BAl4As3Sb2 (R3m)

BAl4As3Sb2 was modelled from GaAl4As3Sb2 (R3m; itself made from AlAs by substitution) by replacing Ga by B.

We optimised the atoms and lattice with plane-wave PBEsol in VASP, keeping the symmetry. For comparison we relaxed it with the machine-learned potential PET-OMat-S.

Computing times, on virtual CPUs of a shared server
Method | k-points | One run
PBEsol (VASP) | 7×7×7 | 4 min on 2 CPUs
PET-OMat-S | n/a | under 1 s on 1 CPU
One run is the wall time to compute the 10-atom cell from scratch, at fixed geometry with those k-points, plus any analysis of its bands, orbitals and charges, which differs between methods.

The crystal is trigonal (R3m). Its primitive cell in extended XYZ format, in Å:
10
Lattice="-4.0387 0 0 2.0193 -3.4976 0 2.0193 1.1659 16.6945" pbc="T T T"
Al 0 0 0.268
Al 2.019 -1.166 13.707
Al 0 0 9.972
Al 0 -2.332 6.228
B -2.019 -1.166 3.337
As 2.019 -1.166 16.154
As -2.019 -1.166 5.413
As 0 0 2.731
Sb 0 0 12.609
Sb 0 -2.332 8.88

B has 4 As at 2.08 to 2.41 Å.

Property | Method and value
Formation energy (eV/atom) | PBEsol gives −0.008, PET-OMat-S gives −0.046
Volume per atom (Å³) | PBEsol gives 23.58, PET-OMat-S gives 24.25
Bulk modulus (GPa) | PET-OMat-S gives 60

It has no band gap in PBEsol.

At 0 K, PET-OMat-S finds no imaginary vibration in a supercell of 40 atoms.